Relaxed structures: Ga2TeS

In a sheet of Ga2TeS, one Ga atom in 16 (next to 1 Ga, 1 S and 2 Te) was replaced by Zn or Cd. All runs used one cell of 32 atoms, in which the atoms and the in-plane lattice relaxed.

A sheet of Ga2TeS, relaxed in r2SCAN:
32
Lattice="-6.6212 7.7409 0 -6.6212 -7.7409 0 0 0 18.2688" pbc="T T F"
Te -8.858 -3.87 6.546
Te -8.858 0 6.546
Te -2.237 0 6.546
Te -8.858 3.87 6.546
S -5.533 -5.806 6.989
S -5.533 -1.935 6.989
S -5.533 1.935 6.989
S -5.533 5.806 6.989
Ga -6.583 -3.87 7.92
Ga -10.009 -1.935 7.922
Ga -3.388 -1.935 7.922
Ga -13.204 0 7.92
Ga -6.583 0 7.92
Ga -10.009 1.935 7.922
Ga -3.388 1.935 7.922
Ga -6.583 3.87 7.92
Ga -6.66 -3.87 10.349
Ga -9.854 -1.935 10.347
Ga -3.233 -1.935 10.347
Ga -6.66 0 10.349
Ga -0.038 0 10.349
Ga -9.854 1.935 10.347
Ga -3.233 1.935 10.347
Ga -6.66 3.87 10.349
S -7.709 -5.806 11.28
S -7.709 -1.935 11.28
S -7.709 1.935 11.28
S -7.709 5.806 11.28
Te -4.384 -3.87 11.722
Te -11.005 0 11.722
Te -4.384 0 11.722
Te -4.384 3.87 11.722

A sheet of Ga2TeS, relaxed in PBEsol:
32
Lattice="-6.5712 7.677 0 -6.5712 -7.677 0 0 0 18.2688" pbc="T T F"
Te -8.792 -3.838 6.537
Te -8.792 0 6.537
Te -2.22 0 6.537
Te -8.792 3.838 6.537
S -5.492 -5.758 6.97
S -5.492 -1.919 6.97
S -5.492 1.919 6.97
S -5.492 5.758 6.97
Ga -6.533 -3.838 7.922
Ga -9.934 -1.919 7.926
Ga -3.363 -1.919 7.926
Ga -13.105 0 7.922
Ga -6.533 0 7.922
Ga -9.934 1.919 7.926
Ga -3.363 1.919 7.926
Ga -6.533 3.838 7.922
Ga -6.609 -3.838 10.346
Ga -9.78 -1.919 10.343
Ga -3.208 -1.919 10.343
Ga -6.609 0 10.346
Ga -0.038 0 10.346
Ga -9.78 1.919 10.343
Ga -3.208 1.919 10.343
Ga -6.609 3.838 10.346
S -7.65 -5.758 11.299
S -7.65 -1.919 11.299
S -7.65 1.919 11.299
S -7.65 5.758 11.299
Te -4.351 -3.838 11.732
Te -10.922 0 11.732
Te -4.351 0 11.732
Te -4.351 3.838 11.732

A sheet of Ga2TeS, relaxed in r2SCAN+D4:
32
Lattice="-6.5912 7.7076 0 -6.5912 -7.7076 0 0 0 18.2688" pbc="T T F"
Te -8.818 -3.854 6.546
Te -8.818 0 6.546
Te -2.227 0 6.546
Te -8.818 3.854 6.546
S -5.509 -5.781 6.988
S -5.509 -1.927 6.988
S -5.509 1.927 6.988
S -5.509 5.781 6.988
Ga -6.553 -3.854 7.923
Ga -9.963 -1.927 7.925
Ga -3.372 -1.927 7.925
Ga -13.145 0 7.923
Ga -6.553 0 7.923
Ga -9.963 1.927 7.925
Ga -3.372 1.927 7.925
Ga -6.553 3.854 7.923
Ga -6.629 -3.854 10.346
Ga -9.81 -1.927 10.344
Ga -3.219 -1.927 10.344
Ga -6.629 0 10.346
Ga -0.038 0 10.346
Ga -9.81 1.927 10.344
Ga -3.219 1.927 10.344
Ga -6.629 3.854 10.346
S -7.674 -5.781 11.281
S -7.674 -1.927 11.281
S -7.674 1.927 11.281
S -7.674 5.781 11.281
Te -4.364 -3.854 11.723
Te -10.955 0 11.723
Te -4.364 0 11.723
Te -4.364 3.854 11.723

Zn substituting for Ga (next to 1 Ga, 1 S and 2 Te) in a sheet of Ga2TeS, 1 in 16, spin-polarized, relaxed in r2SCAN:
32
Lattice="-6.6554 7.7735 0 -6.6554 -7.7735 0 0 0 18.2688" pbc="T T F"
Te -8.913 -3.889 6.51
Te -2.258 0.002 6.51
Te -8.906 -0.002 6.64
Te -8.906 3.889 6.64
S -5.564 -1.939 6.973
S -5.558 1.943 6.977
S -5.564 5.825 6.973
S -5.582 -5.83 7.05
Ga -6.65 -3.86 7.911
Ga -10.079 -1.985 7.925
Ga -3.424 -1.902 7.925
Ga -6.577 0 7.936
Ga -3.404 1.943 7.902
Ga -6.577 3.887 7.936
Ga -6.65 7.747 7.911
Ga -10.096 1.943 7.97
Ga -6.718 -3.87 10.335
Ga -9.908 -1.96 10.346
Ga -3.253 -1.927 10.346
Ga -0.062 -0.017 10.335
Ga -3.252 1.943 10.334
Ga -6.656 0.007 10.362
Ga -6.656 3.88 10.362
Zn -9.861 1.943 10.478
S -7.753 -5.83 11.24
S -7.685 1.943 11.223
S -7.757 -1.923 11.255
S -7.757 5.81 11.255
Te -4.44 -3.861 11.642
Te -11.095 -0.025 11.642
Te -4.377 0.01 11.729
Te -4.377 3.877 11.729

Zn substituting for Ga (next to 1 Ga, 1 S and 2 Te) in a sheet of Ga2TeS, 1 in 16, spin-polarized, relaxed in PBEsol:
32
Lattice="-6.6077 7.7059 0 -6.6077 -7.7059 0 0 0 18.2688" pbc="T T F"
Te -8.852 -3.857 6.491
Te -2.244 0.004 6.491
Te -8.846 0.004 6.646
Te -8.846 3.849 6.646
S -5.543 -5.779 7.035
S -5.525 -1.923 6.952
S -5.519 1.926 6.956
S -5.525 5.776 6.952
Ga -6.608 -3.829 7.906
Ga -10.009 -1.974 7.925
Ga -3.401 -1.879 7.925
Ga -6.53 0 7.938
Ga -3.379 1.926 7.9
Ga -6.53 3.853 7.938
Ga -6.608 7.682 7.906
Ga -10.032 1.926 8.017
Ga -6.673 -3.837 10.327
Ga -9.832 -1.949 10.339
Ga -3.224 -1.904 10.339
Ga -0.066 -0.016 10.327
Ga -3.229 1.926 10.326
Ga -6.601 0.003 10.359
Ga -6.601 3.85 10.359
Zn -9.782 1.926 10.476
S -7.624 1.926 11.241
S -7.698 -5.779 11.258
S -7.699 -1.906 11.274
S -7.699 5.759 11.274
Te -4.409 -3.826 11.644
Te -11.017 -0.027 11.644
Te -4.343 0.011 11.745
Te -4.343 3.842 11.745

Zn substituting for Ga (next to 1 Ga, 1 S and 2 Te) in a sheet of Ga2TeS, 1 in 16, spin-polarized, relaxed in r2SCAN+D4:
32
Lattice="-6.627 7.7419 0 -6.627 -7.7419 0 0 0 18.2688" pbc="T T F"
Te -8.876 -3.873 6.508
Te -2.249 0.002 6.508
Te -8.869 -0.002 6.643
Te -8.869 3.872 6.643
S -5.56 -5.806 7.05
S -5.541 -1.931 6.971
S -5.536 1.935 6.976
S -5.541 5.802 6.971
Ga -6.624 -3.844 7.913
Ga -10.037 -1.978 7.929
Ga -3.41 -1.893 7.929
Ga -6.549 0 7.94
Ga -3.389 1.935 7.904
Ga -6.549 3.871 7.94
Ga -6.624 7.715 7.913
Ga -10.056 1.935 7.976
Ga -6.689 -3.854 10.332
Ga -9.866 -1.953 10.343
Ga -3.239 -1.918 10.343
Ga -0.062 -0.017 10.332
Ga -3.24 1.935 10.331
Ga -6.625 0.005 10.359
Ga -6.625 3.865 10.359
Zn -9.82 1.935 10.47
S -7.719 -5.806 11.239
S -7.651 1.935 11.22
S -7.723 -1.915 11.256
S -7.723 5.786 11.256
Te -4.42 -3.847 11.641
Te -11.047 -0.024 11.641
Te -4.357 0.01 11.732
Te -4.357 3.861 11.732

Cd substituting for Ga (next to 1 Ga, 1 S and 2 Te) in a sheet of Ga2TeS, 1 in 16, relaxed in r2SCAN:
32
Lattice="-6.7084 7.5777 0 -6.7084 -7.5777 0 0 0 18.2688" pbc="T T F"
Te -8.904 -0.015 6.426
Te -8.904 3.804 6.426
Te -8.941 -3.772 6.594
Te -2.233 -0.017 6.594
S -5.618 -5.683 6.872
S -5.567 1.894 6.947
S -5.575 -1.905 6.983
S -5.575 5.694 6.983
Ga -10.145 1.894 7.813
Ga -6.621 -3.814 7.929
Ga -3.427 -1.972 7.903
Ga -10.136 -1.817 7.903
Ga -13.33 0.026 7.929
Ga -6.669 0.013 7.903
Ga -3.446 1.894 7.923
Ga -6.669 3.776 7.903
Ga -3.279 -2.023 10.335
Ga -9.988 -1.766 10.335
Ga -6.76 0.052 10.345
Cd -9.972 1.894 10.326
Ga -3.266 1.894 10.329
Ga -6.76 3.737 10.345
Ga -6.761 -3.777 10.369
Ga -0.052 -0.012 10.369
S -7.858 -5.683 11.295
S -7.857 -1.849 11.267
S -7.857 5.638 11.267
S -7.673 1.894 11.433
Te -4.452 -0.044 11.708
Te -4.452 3.833 11.708
Te -4.606 -3.712 11.919
Te -11.314 -0.077 11.919

Cd substituting for Ga (next to 1 Ga, 1 S and 2 Te) in a sheet of Ga2TeS, 1 in 16, relaxed in PBEsol:
32
Lattice="-6.6549 7.4942 0 -6.6549 -7.4942 0 0 0 18.2688" pbc="T T F"
Te -8.828 -0.01 6.414
Te -8.828 3.757 6.414
Te -8.862 -3.726 6.582
Te -2.207 -0.021 6.582
S -5.567 -5.621 6.85
S -5.52 1.874 6.923
S -5.53 -1.883 6.959
S -5.53 5.63 6.959
Ga -10.07 1.874 7.837
Ga -6.565 -3.773 7.933
Ga -3.404 -1.957 7.911
Ga -10.058 -1.79 7.911
Ga -13.219 0.026 7.933
Ga -6.616 0.014 7.905
Ga -3.421 1.874 7.93
Ga -6.616 3.734 7.905
Ga -3.256 -2.011 10.334
Ga -9.911 -1.736 10.334
Ga -6.707 0.049 10.341
Cd -9.892 1.874 10.339
Ga -3.248 1.874 10.33
Ga -6.707 3.698 10.341
Ga -6.702 -3.739 10.366
Ga -0.047 -0.008 10.366
S -7.799 -5.621 11.311
S -7.795 -1.832 11.283
S -7.795 5.579 11.283
S -7.62 1.874 11.449
Te -4.42 -0.051 11.713
Te -4.42 3.798 11.713
Te -4.57 -3.68 11.926
Te -11.225 -0.067 11.926

Cd substituting for Ga (next to 1 Ga, 1 S and 2 Te) in a sheet of Ga2TeS, 1 in 16, relaxed in r2SCAN+D4:
32
Lattice="-6.6763 7.5424 0 -6.6763 -7.5424 0 0 0 18.2688" pbc="T T F"
Te -8.86 -0.017 6.422
Te -8.86 3.788 6.422
Te -8.899 -3.756 6.599
Te -2.223 -0.015 6.599
S -5.592 -5.657 6.868
S -5.55 -1.895 6.987
S -5.542 1.886 6.95
S -5.55 5.667 6.987
Ga -10.093 1.886 7.802
Ga -6.589 -3.798 7.933
Ga -3.408 -1.964 7.905
Ga -10.084 -1.807 7.905
Ga -13.266 0.027 7.933
Ga -6.641 0.013 7.907
Ga -3.429 1.886 7.93
Ga -6.641 3.758 7.907
Ga -3.263 -2.017 10.33
Ga -9.939 -1.754 10.33
Ga -6.731 0.053 10.344
Cd -9.923 1.886 10.306
Ga -3.252 1.886 10.329
Ga -6.731 3.719 10.344
Ga -6.727 -3.762 10.367
Ga -0.051 -0.009 10.367
S -7.821 -5.657 11.299
S -7.818 -1.843 11.269
S -7.818 5.615 11.269
S -7.641 1.886 11.438
Te -4.432 -0.048 11.711
Te -4.432 3.819 11.711
Te -4.58 -3.701 11.919
Te -11.256 -0.071 11.919
